Relaxed structures: Ag2Sb2MnSe6

The Mn and Sb atoms of Ag2Sb2MnSe6 were arranged in different patterns on the sites that they share. All patterns used one cell of 22 atoms with 6 of these sites, and the atoms and the lattice relaxed.

Ag2Sb2MnSe6 (C2), C2 order with 67% unlike pairs, spin-polarized, relaxed in r2SCAN:
{"group": "C2", "cell": {"a": 6.804, "b": 11.799, "c": 6.915, "beta": 109.6}, "sites": [["Ag", "2a", 0, 0.1557, 0], ["Ag", "2a", 0, 0.8343, 0], ["Mn", "2b", 0, 0.3339, 0.5], ["Sb", "2b", 0, 0.6709, 0.5], ["Sb", "2b", 0, 0.9994, 0.5], ["Se", "4c", 0.236, 0.1787, 0.7401], ["Se", "4c", 0.2405, 0.4913, 0.7417], ["Se", "4c", 0.2409, 0.333, 0.2544]]}

Ag2Sb2MnSe6 (C2), C2 order with 67% unlike pairs, spin-polarized, relaxed in PBEsol:
{"group": "C2", "cell": {"a": 6.713, "b": 11.775, "c": 6.716, "beta": 109.35}, "sites": [["Ag", "2a", 0, 0.1499, 0], ["Ag", "2a", 0, 0.8331, 0], ["Mn", "2b", 0, 0.3365, 0.5], ["Sb", "2b", 0, 0.6694, 0.5], ["Sb", "2b", 0, 0.9971, 0.5], ["Se", "4c", 0.2224, 0.3335, 0.2618], ["Se", "4c", 0.2256, 0.1884, 0.7415], ["Se", "4c", 0.2331, 0.4851, 0.7459]]}

Ag2Sb2MnSe6 (C2/c), spin-polarized, relaxed in PBEsol:
{"group": "C2/c", "cell": {"a": 13.036, "b": 11.765, "c": 6.609, "beta": 100.16}, "sites": [["Ag", "8f", 0.2458, 0.0979, 0.5333], ["Mn", "4e", 0, 0.4205, 0.75], ["Sb", "4e", 0, 0.0834, 0.75], ["Sb", "4e", 0, 0.2596, 0.25], ["Se", "8f", 0.1102, 0.4338, 0.114], ["Se", "8f", 0.1206, 0.2755, 0.6466], ["Se", "8f", 0.1343, 0.0792, 0.1389]]}

Ag2Sb2MnSe6 (C2), C2 order with 44% unlike pairs, spin-polarized, relaxed in PBEsol:
{"group": "C2", "cell": {"a": 13.07, "b": 11.699, "c": 6.646, "beta": 98.83}, "sites": [["Ag", "4c", 0.2462, 0.0744, 0.2789], ["Ag", "4c", 0.2495, 0.4155, 0.2483], ["Mn", "2a", 0, 0.5907, 0], ["Mn", "2b", 0, 0.7459, 0.5], ["Sb", "2a", 0, 0.2532, 0], ["Sb", "2a", 0, 0.9121, 0], ["Sb", "2b", 0, 0.0767, 0.5], ["Sb", "2b", 0, 0.4272, 0.5], ["Se", "4c", 0.1076, 0.7332, 0.8417], ["Se", "4c", 0.1122, 0.6003, 0.3572], ["Se", "4c", 0.1173, 0.4434, 0.8936], ["Se", "4c", 0.1195, 0.8984, 0.3914], ["Se", "4c", 0.1337, 0.0796, 0.882], ["Se", "4c", 0.134, 0.2525, 0.3775]]}
